Relaxed structures: Ga8P7As

In Ga8P7As, every Ga atom was replaced by Al or In. Each began in the structure of Ga8P7As, and the atoms and the lattice relaxed within its symmetry.

Ga8P7As (P3m1), relaxed in r2SCAN:
{"group": "P3m1", "cell": {"a": 3.861, "c": 25.472}, "sites": [["As", "1b", "1/3", "2/3", 0.5932], ["Ga", "1b", "1/3", "2/3", 0.0004], ["Ga", "1b", "1/3", "2/3", 0.2488], ["Ga", "1b", "1/3", "2/3", 0.4969], ["Ga", "1b", "1/3", "2/3", 0.7521], ["Ga", "1c", "2/3", "1/3", 0.1246], ["Ga", "1c", "2/3", "1/3", 0.373], ["Ga", "1c", "2/3", "1/3", 0.6282], ["Ga", "1c", "2/3", "1/3", 0.8763], ["P", "1b", "1/3", "2/3", 0.0935], ["P", "1b", "1/3", "2/3", 0.3418], ["P", "1b", "1/3", "2/3", 0.8451], ["P", "1c", "2/3", "1/3", 0.2177], ["P", "1c", "2/3", "1/3", 0.4661], ["P", "1c", "2/3", "1/3", 0.721], ["P", "1c", "2/3", "1/3", 0.9693]]}

Ga8P7As (P3m1), relaxed in PBEsol:
{"group": "P3m1", "cell": {"a": 3.852, "c": 25.4}, "sites": [["As", "1b", "1/3", "2/3", 0.5931], ["Ga", "1b", "1/3", "2/3", 0.0004], ["Ga", "1b", "1/3", "2/3", 0.2487], ["Ga", "1b", "1/3", "2/3", 0.4968], ["Ga", "1b", "1/3", "2/3", 0.7522], ["Ga", "1c", "2/3", "1/3", 0.1246], ["Ga", "1c", "2/3", "1/3", 0.3728], ["Ga", "1c", "2/3", "1/3", 0.6283], ["Ga", "1c", "2/3", "1/3", 0.8763], ["P", "1b", "1/3", "2/3", 0.0935], ["P", "1b", "1/3", "2/3", 0.3418], ["P", "1b", "1/3", "2/3", 0.8453], ["P", "1c", "2/3", "1/3", 0.2176], ["P", "1c", "2/3", "1/3", 0.466], ["P", "1c", "2/3", "1/3", 0.7211], ["P", "1c", "2/3", "1/3", 0.9694]]}

Ga8P7As (P3m1), relaxed in r2SCAN+D4:
{"group": "P3m1", "cell": {"a": 3.845, "c": 25.374}, "sites": [["As", "1b", "1/3", "2/3", 0.5932], ["Ga", "1b", "1/3", "2/3", 0.0004], ["Ga", "1b", "1/3", "2/3", 0.2488], ["Ga", "1b", "1/3", "2/3", 0.4969], ["Ga", "1b", "1/3", "2/3", 0.7521], ["Ga", "1c", "2/3", "1/3", 0.1246], ["Ga", "1c", "2/3", "1/3", 0.373], ["Ga", "1c", "2/3", "1/3", 0.6282], ["Ga", "1c", "2/3", "1/3", 0.8763], ["P", "1b", "1/3", "2/3", 0.0935], ["P", "1b", "1/3", "2/3", 0.3418], ["P", "1b", "1/3", "2/3", 0.8451], ["P", "1c", "2/3", "1/3", 0.2177], ["P", "1c", "2/3", "1/3", 0.4661], ["P", "1c", "2/3", "1/3", 0.721], ["P", "1c", "2/3", "1/3", 0.9693]]}

Al8P7As (P3m1), relaxed in r2SCAN:
{"group": "P3m1", "cell": {"a": 3.884, "c": 25.528}, "sites": [["Al", "1b", "1/3", "2/3", 0.0003], ["Al", "1b", "1/3", "2/3", 0.2487], ["Al", "1b", "1/3", "2/3", 0.4969], ["Al", "1b", "1/3", "2/3", 0.752], ["Al", "1c", "2/3", "1/3", 0.1245], ["Al", "1c", "2/3", "1/3", 0.3729], ["Al", "1c", "2/3", "1/3", 0.628], ["Al", "1c", "2/3", "1/3", 0.8762], ["As", "1b", "1/3", "2/3", 0.5931], ["P", "1b", "1/3", "2/3", 0.0936], ["P", "1b", "1/3", "2/3", 0.342], ["P", "1b", "1/3", "2/3", 0.8453], ["P", "1c", "2/3", "1/3", 0.2178], ["P", "1c", "2/3", "1/3", 0.4662], ["P", "1c", "2/3", "1/3", 0.7211], ["P", "1c", "2/3", "1/3", 0.9694]]}

Al8P7As (P3m1), relaxed in PBEsol:
{"group": "P3m1", "cell": {"a": 3.879, "c": 25.473}, "sites": [["Al", "1b", "1/3", "2/3", 0.0003], ["Al", "1b", "1/3", "2/3", 0.2486], ["Al", "1b", "1/3", "2/3", 0.4966], ["Al", "1b", "1/3", "2/3", 0.7521], ["Al", "1c", "2/3", "1/3", 0.1245], ["Al", "1c", "2/3", "1/3", 0.3727], ["Al", "1c", "2/3", "1/3", 0.6282], ["Al", "1c", "2/3", "1/3", 0.8762], ["As", "1b", "1/3", "2/3", 0.5931], ["P", "1b", "1/3", "2/3", 0.0937], ["P", "1b", "1/3", "2/3", 0.3419], ["P", "1b", "1/3", "2/3", 0.8454], ["P", "1c", "2/3", "1/3", 0.2178], ["P", "1c", "2/3", "1/3", 0.466], ["P", "1c", "2/3", "1/3", 0.7214], ["P", "1c", "2/3", "1/3", 0.9695]]}

In8P7As (P3m1), relaxed in PBEsol:
{"group": "P3m1", "cell": {"a": 4.167, "c": 27.36}, "sites": [["As", "1b", "1/3", "2/3", 0.593], ["In", "1b", "1/3", "2/3", 0.0004], ["In", "1b", "1/3", "2/3", 0.2486], ["In", "1b", "1/3", "2/3", 0.4968], ["In", "1b", "1/3", "2/3", 0.7521], ["In", "1c", "2/3", "1/3", 0.1245], ["In", "1c", "2/3", "1/3", 0.3728], ["In", "1c", "2/3", "1/3", 0.6281], ["In", "1c", "2/3", "1/3", 0.8762], ["P", "1b", "1/3", "2/3", 0.0936], ["P", "1b", "1/3", "2/3", 0.3419], ["P", "1b", "1/3", "2/3", 0.8454], ["P", "1c", "2/3", "1/3", 0.2178], ["P", "1c", "2/3", "1/3", 0.4661], ["P", "1c", "2/3", "1/3", 0.7212], ["P", "1c", "2/3", "1/3", 0.9695]]}

In8P7As (P3m1), relaxed in r2SCAN+D4:
{"group": "P3m1", "cell": {"a": 4.172, "c": 27.412}, "sites": [["As", "1b", "1/3", "2/3", 0.593], ["In", "1b", "1/3", "2/3", 0.0004], ["In", "1b", "1/3", "2/3", 0.2487], ["In", "1b", "1/3", "2/3", 0.497], ["In", "1b", "1/3", "2/3", 0.752], ["In", "1c", "2/3", "1/3", 0.1245], ["In", "1c", "2/3", "1/3", 0.3729], ["In", "1c", "2/3", "1/3", 0.628], ["In", "1c", "2/3", "1/3", 0.8762], ["P", "1b", "1/3", "2/3", 0.0936], ["P", "1b", "1/3", "2/3", 0.342], ["P", "1b", "1/3", "2/3", 0.8453], ["P", "1c", "2/3", "1/3", 0.2178], ["P", "1c", "2/3", "1/3", 0.4662], ["P", "1c", "2/3", "1/3", 0.7211], ["P", "1c", "2/3", "1/3", 0.9695]]}

Al8P7As (P3m1), held on the lattice of Ga8P7As, relaxed in r2SCAN:
{"group": "P3m1", "cell": {"a": 3.861, "c": 25.472}, "sites": [["Al", "1b", "1/3", "2/3", 0.0004], ["Al", "1b", "1/3", "2/3", 0.2488], ["Al", "1b", "1/3", "2/3", 0.4969], ["Al", "1b", "1/3", "2/3", 0.7521], ["Al", "1c", "2/3", "1/3", 0.1246], ["Al", "1c", "2/3", "1/3", 0.3729], ["Al", "1c", "2/3", "1/3", 0.6281], ["Al", "1c", "2/3", "1/3", 0.8762], ["As", "1b", "1/3", "2/3", 0.593], ["P", "1b", "1/3", "2/3", 0.0936], ["P", "1b", "1/3", "2/3", 0.3419], ["P", "1b", "1/3", "2/3", 0.8452], ["P", "1c", "2/3", "1/3", 0.2177], ["P", "1c", "2/3", "1/3", 0.4661], ["P", "1c", "2/3", "1/3", 0.7211], ["P", "1c", "2/3", "1/3", 0.9694]]}

Al8P7As (P3m1), held on the lattice of Ga8P7As, relaxed in PBEsol:
{"group": "P3m1", "cell": {"a": 3.852, "c": 25.4}, "sites": [["Al", "1b", "1/3", "2/3", 0.0004], ["Al", "1b", "1/3", "2/3", 0.2487], ["Al", "1b", "1/3", "2/3", 0.4967], ["Al", "1b", "1/3", "2/3", 0.7522], ["Al", "1c", "2/3", "1/3", 0.1245], ["Al", "1c", "2/3", "1/3", 0.3728], ["Al", "1c", "2/3", "1/3", 0.6283], ["Al", "1c", "2/3", "1/3", 0.8763], ["As", "1b", "1/3", "2/3", 0.5929], ["P", "1b", "1/3", "2/3", 0.0936], ["P", "1b", "1/3", "2/3", 0.3418], ["P", "1b", "1/3", "2/3", 0.8453], ["P", "1c", "2/3", "1/3", 0.2177], ["P", "1c", "2/3", "1/3", 0.466], ["P", "1c", "2/3", "1/3", 0.7213], ["P", "1c", "2/3", "1/3", 0.9695]]}
